Relaxed structures: La2NTe

In La2NTe, one Te atom in 8 was replaced by Se or Br. All runs used one cell of 32 atoms, in which the atoms and the lattice relaxed.

Se substituting for Te in La2NTe (Cccm), 1 in 8, relaxed in r2SCAN:
{"group": "P-1", "cell": {"a": 9.379, "b": 9.42, "c": 11.686, "alpha": 108.64, "beta": 107.59, "gamma": 90.45}, "sites": [["La", "2i", 0.0978, 0.9, 0.8939], ["La", "2i", 0.1011, 0.9005, 0.3966], ["La", "2i", 0.1502, 0.3484, 0.0215], ["La", "2i", 0.1523, 0.3497, 0.5233], ["La", "2i", 0.3468, 0.1526, 0.7295], ["La", "2i", 0.3557, 0.1442, 0.2185], ["La", "2i", 0.3994, 0.6031, 0.8578], ["La", "2i", 0.4019, 0.5971, 0.3516], ["N", "2i", 0.1248, 0.1259, 0.5625], ["N", "2i", 0.1259, 0.1233, 0.0612], ["N", "2i", 0.3741, 0.3772, 0.69], ["N", "2i", 0.3766, 0.3724, 0.1836], ["Se", "1d", 0.5, 0, 0], ["Te", "1f", 0.5, 0, 0.5], ["Te", "2i", 0.0021, 0.5011, 0.2505], ["Te", "2i", 0.249, 0.7519, 0.6274], ["Te", "2i", 0.2519, 0.7498, 0.1234]]}

Se substituting for Te in La2NTe (Cccm), 1 in 8, relaxed in PBEsol:
{"group": "P-1", "cell": {"a": 9.219, "b": 9.248, "c": 11.384, "alpha": 108.35, "beta": 107.57, "gamma": 90.15}, "sites": [["La", "2i", 0.0992, 0.8989, 0.8923], ["La", "2i", 0.1023, 0.8994, 0.3946], ["La", "2i", 0.1487, 0.3503, 0.0195], ["La", "2i", 0.1513, 0.3502, 0.5206], ["La", "2i", 0.3486, 0.1511, 0.7325], ["La", "2i", 0.3565, 0.1432, 0.2212], ["La", "2i", 0.3984, 0.604, 0.8593], ["La", "2i", 0.4005, 0.5987, 0.354], ["N", "2i", 0.1252, 0.1255, 0.5633], ["N", "2i", 0.1255, 0.1237, 0.0611], ["N", "2i", 0.3745, 0.3767, 0.6903], ["N", "2i", 0.3763, 0.3728, 0.1841], ["Se", "1d", 0.5, 0, 0], ["Te", "1f", 0.5, 0, 0.5], ["Te", "2i", 0.001, 0.5011, 0.2502], ["Te", "2i", 0.2494, 0.7505, 0.6261], ["Te", "2i", 0.2508, 0.75, 0.1242]]}

Br substituting for Te in La2NTe (Cccm), 1 in 8, relaxed in r2SCAN:
{"group": "P-1", "cell": {"a": 9.426, "b": 9.435, "c": 11.7, "alpha": 108.2, "beta": 107.93, "gamma": 90.92}, "sites": [["Br", "1d", 0.5, 0, 0], ["La", "2i", 0.0932, 0.8989, 0.8936], ["La", "2i", 0.0991, 0.9017, 0.3959], ["La", "2i", 0.1504, 0.3489, 0.5195], ["La", "2i", 0.1521, 0.3489, 0.0215], ["La", "2i", 0.3456, 0.1523, 0.7259], ["La", "2i", 0.3497, 0.1521, 0.2295], ["La", "2i", 0.3991, 0.5946, 0.8531], ["La", "2i", 0.4019, 0.5981, 0.354], ["N", "2i", 0.1236, 0.1261, 0.5608], ["N", "2i", 0.1276, 0.1233, 0.0614], ["N", "2i", 0.3739, 0.3755, 0.6864], ["N", "2i", 0.3767, 0.3733, 0.1856], ["Te", "1f", 0.5, 0, 0.5], ["Te", "2i", 0.0044, 0.5037, 0.2519], ["Te", "2i", 0.2516, 0.758, 0.6345], ["Te", "2i", 0.2581, 0.7517, 0.1204]]}

Br substituting for Te in La2NTe (Cccm), 1 in 8, relaxed in PBEsol:
{"group": "P-1", "cell": {"a": 9.257, "b": 9.267, "c": 11.409, "alpha": 108.07, "beta": 107.8, "gamma": 90.6}, "sites": [["Br", "1d", 0.5, 0, 0], ["La", "2i", 0.0946, 0.8974, 0.8918], ["La", "2i", 0.1006, 0.9004, 0.3938], ["La", "2i", 0.1493, 0.35, 0.5176], ["La", "2i", 0.1504, 0.3506, 0.0195], ["La", "2i", 0.3469, 0.1513, 0.7285], ["La", "2i", 0.3512, 0.1504, 0.231], ["La", "2i", 0.3978, 0.5962, 0.8549], ["La", "2i", 0.4002, 0.5995, 0.356], ["N", "2i", 0.1239, 0.1259, 0.5613], ["N", "2i", 0.1275, 0.1232, 0.0611], ["N", "2i", 0.3742, 0.3753, 0.6866], ["N", "2i", 0.3766, 0.3733, 0.1856], ["Te", "1f", 0.5, 0, 0.5], ["Te", "2i", 0.0025, 0.5027, 0.251], ["Te", "2i", 0.2516, 0.7556, 0.6314], ["Te", "2i", 0.2556, 0.7519, 0.1223]]}
